Relaxed structures: NiSnO3

A uniaxial stress strained NiSnO3 along [11-20]. Positive strain is tensile. The atoms and the rest of the lattice relaxed, so that the only stress is the imposed one.

NiSnO3 (R-3), spin-polarized, relaxed in HSE06 (our DFT code):
{"group": "R-3", "cell": {"a": 5.244, "c": 13.983}, "sites": [["Ni", "6c", 0, 0, 0.1472], ["O", "18f", 0.0034, 0.7013, 0.2513], ["Sn", "6c", 0, 0, 0.3533]]}

NiSnO3 (R-3), spin-polarized, relaxed in B3LYP (our DFT code):
{"group": "R-3", "cell": {"a": 5.295, "c": 14.136}, "sites": [["Ni", "6c", 0, 0, 0.1467], ["O", "18f", 0.0037, 0.3023, 0.2514], ["Sn", "6c", 0, 0, 0.3534]]}

NiSnO3 (R-3), spin-polarized, relaxed in vdW-DF2 (SIESTA):
{"group": "R-3", "cell": {"a": 5.459, "c": 14.385}, "sites": [["Ni", "6c", 0, 0, 0.1469], ["O", "18f", 0.0035, 0.7041, 0.7507], ["Sn", "6c", 0, 0, 0.3577]]}

NiSnO3 (R-3), -0.75% uniaxial strain along [11-20], spin-polarized, relaxed in HSE06 (our DFT code):
{"group": "P-1", "cell": {"a": 5.205, "b": 5.246, "c": 5.558, "alpha": 90.32, "beta": 117.91, "gamma": 119.74}, "sites": [["Ni", "2i", 0.2947, 0.1478, 0.4421], ["O", "2i", 0.1965, 0.4506, 0.2465], ["O", "2i", 0.2031, 0.2547, 0.7537], ["O", "2i", 0.4999, 0.9494, 0.7543], ["Sn", "2i", 0.2943, 0.6478, 0.9402]]}

NiSnO3 (R-3), -0.75% uniaxial strain along [11-20], spin-polarized, relaxed in PBEsol (our DFT code):
{"group": "P-1", "cell": {"a": 5.21, "b": 5.252, "c": 5.519, "alpha": 90.29, "beta": 118.16, "gamma": 119.74}, "sites": [["Ni", "2i", 0.297, 0.1488, 0.4457], ["O", "2i", 0.1969, 0.2464, 0.7483], ["O", "2i", 0.2044, 0.45, 0.252], ["O", "2i", 0.4972, 0.048, 0.2512], ["Sn", "2i", 0.2897, 0.6456, 0.9332]]}

NiSnO3 (R-3), -0.75% uniaxial strain along [11-20], spin-polarized, relaxed in r2SCAN (our DFT code):
{"group": "P-1", "cell": {"a": 5.212, "b": 5.254, "c": 5.547, "alpha": 61.88, "beta": 61.98, "gamma": 60.26}, "sites": [["Ni", "2i", 0.1472, 0.148, 0.5571], ["O", "2i", 0.0512, 0.748, 0.7518], ["O", "2i", 0.2513, 0.5496, 0.2485], ["O", "2i", 0.4494, 0.0499, 0.7523], ["Sn", "2i", 0.3542, 0.3529, 0.938]]}

NiSnO3 (R-3), -1.5% uniaxial strain along [11-20], spin-polarized, relaxed in HSE06 (our DFT code):
{"group": "P-1", "cell": {"a": 5.166, "b": 5.249, "c": 5.558, "alpha": 90.63, "beta": 117.66, "gamma": 119.48}, "sites": [["Ni", "2i", 0.2951, 0.1485, 0.4428], ["O", "2i", 0.1976, 0.4511, 0.2468], ["O", "2i", 0.2022, 0.2548, 0.7537], ["O", "2i", 0.4994, 0.0503, 0.2452], ["Sn", "2i", 0.2953, 0.649, 0.9404]]}

NiSnO3 (R-3), -1.5% uniaxial strain along [11-20], spin-polarized, relaxed in PBEsol (our DFT code):
{"group": "P-1", "cell": {"a": 5.171, "b": 5.254, "c": 5.521, "alpha": 61.9, "beta": 62.08, "gamma": 60.53}, "sites": [["Ni", "2i", 0.1491, 0.1494, 0.5536], ["O", "2i", 0.0467, 0.4504, 0.7477], ["O", "2i", 0.2457, 0.9524, 0.2507], ["O", "2i", 0.4477, 0.7535, 0.7483], ["Sn", "2i", 0.3574, 0.3532, 0.9333]]}

NiSnO3 (R-3), -1.5% uniaxial strain along [11-20], spin-polarized, relaxed in r2SCAN (our DFT code):
{"group": "P-1", "cell": {"a": 5.173, "b": 5.256, "c": 5.548, "alpha": 90.61, "beta": 117.78, "gamma": 119.48}, "sites": [["Ni", "2i", 0.2955, 0.1486, 0.4436], ["O", "2i", 0.1999, 0.2521, 0.7518], ["O", "2i", 0.2002, 0.4509, 0.2488], ["O", "2i", 0.4985, 0.0495, 0.2472], ["Sn", "2i", 0.2939, 0.6483, 0.9382]]}

NiSnO3 (R-3), -2.25% uniaxial strain along [11-20], spin-polarized, relaxed in HSE06 (our DFT code):
{"group": "P-1", "cell": {"a": 5.127, "b": 5.252, "c": 5.559, "alpha": 90.96, "beta": 117.42, "gamma": 119.21}, "sites": [["Ni", "2i", 0.2955, 0.1493, 0.4435], ["O", "2i", 0.1987, 0.4516, 0.2471], ["O", "2i", 0.2013, 0.2549, 0.7537], ["O", "2i", 0.4987, 0.0501, 0.2448], ["Sn", "2i", 0.2963, 0.6502, 0.9405]]}

NiSnO3 (R-3), -2.25% uniaxial strain along [11-20], spin-polarized, relaxed in PBEsol (our DFT code):
{"group": "P-1", "cell": {"a": 5.132, "b": 5.257, "c": 5.522, "alpha": 62.05, "beta": 62.32, "gamma": 60.79}, "sites": [["Ni", "2i", 0.1495, 0.1499, 0.5529], ["O", "2i", 0.0457, 0.4508, 0.7474], ["O", "2i", 0.2455, 0.9529, 0.2502], ["O", "2i", 0.4467, 0.7533, 0.7483], ["Sn", "2i", 0.3583, 0.352, 0.9335]]}

NiSnO3 (R-3), -2.25% uniaxial strain along [11-20], spin-polarized, relaxed in r2SCAN (our DFT code):
{"group": "P-1", "cell": {"a": 5.134, "b": 5.259, "c": 5.549, "alpha": 90.91, "beta": 117.54, "gamma": 119.21}, "sites": [["Ni", "2i", 0.2959, 0.1493, 0.4443], ["O", "2i", 0.199, 0.2522, 0.7519], ["O", "2i", 0.2014, 0.4514, 0.2491], ["O", "2i", 0.4978, 0.0492, 0.2467], ["Sn", "2i", 0.2949, 0.6495, 0.9384]]}

NiSnO3 (R-3), -2.25% uniaxial strain along [11-20], spin-polarized, relaxed in B3LYP (our DFT code):
{"group": "P-1", "cell": {"a": 5.176, "b": 5.302, "c": 5.617, "alpha": 91.01, "beta": 117.37, "gamma": 119.21}, "sites": [["Ni", "2i", 0.2947, 0.149, 0.442], ["O", "2i", 0.198, 0.4515, 0.2468], ["O", "2i", 0.2021, 0.2552, 0.7541], ["O", "2i", 0.4983, 0.0504, 0.2442], ["Sn", "2i", 0.296, 0.6501, 0.9401]]}

NiSnO3 (R-3), -2.25% uniaxial strain along [11-20], spin-polarized, relaxed in vdW-DF2 (SIESTA):
{"group": "P-1", "cell": {"a": 5.337, "b": 5.466, "c": 5.74, "alpha": 90.98, "beta": 117.67, "gamma": 119.21}, "sites": [["Ni", "2i", 0.2952, 0.1487, 0.443], ["O", "2i", 0.1973, 0.246, 0.7479], ["O", "2i", 0.2087, 0.4524, 0.2529], ["O", "2i", 0.4958, 0.0457, 0.2508], ["Sn", "2i", 0.2873, 0.6457, 0.9268]]}

NiSnO3 (R-3), -2.25% uniaxial strain along [11-20], other dimensions held, spin-polarized, relaxed in HSE06 (our DFT code):
{"group": "P-1", "cell": {"a": 5.127, "b": 5.215, "c": 5.53, "alpha": 62.21, "beta": 62.39, "gamma": 60.56}, "sites": [["Ni", "2i", 0.1467, 0.1487, 0.5566], ["O", "2i", 0.0529, 0.7464, 0.7532], ["O", "2i", 0.2519, 0.5494, 0.2475], ["O", "2i", 0.4488, 0.0498, 0.7542], ["Sn", "2i", 0.354, 0.3511, 0.9395]]}

NiSnO3 (R-3), -2.25% uniaxial strain along [11-20], other dimensions held, spin-polarized, relaxed in PBEsol (our DFT code):
{"group": "P-1", "cell": {"a": 5.132, "b": 5.22, "c": 5.49, "alpha": 61.96, "beta": 62.14, "gamma": 60.56}, "sites": [["Ni", "2i", 0.1479, 0.1495, 0.5532], ["O", "2i", 0.0506, 0.7547, 0.7479], ["O", "2i", 0.2433, 0.5501, 0.2527], ["O", "2i", 0.4485, 0.0471, 0.749], ["Sn", "2i", 0.3565, 0.3534, 0.9322]]}

NiSnO3 (R-3), -2.25% uniaxial strain along [11-20], other dimensions held, spin-polarized, relaxed in r2SCAN (our DFT code):
{"group": "P-1", "cell": {"a": 5.134, "b": 5.222, "c": 5.519, "alpha": 62.11, "beta": 62.28, "gamma": 60.56}, "sites": [["Ni", "2i", 0.1469, 0.1488, 0.5559], ["O", "2i", 0.0523, 0.7491, 0.7514], ["O", "2i", 0.2491, 0.5496, 0.2494], ["O", "2i", 0.4487, 0.0491, 0.7523], ["Sn", "2i", 0.3548, 0.3518, 0.9373]]}
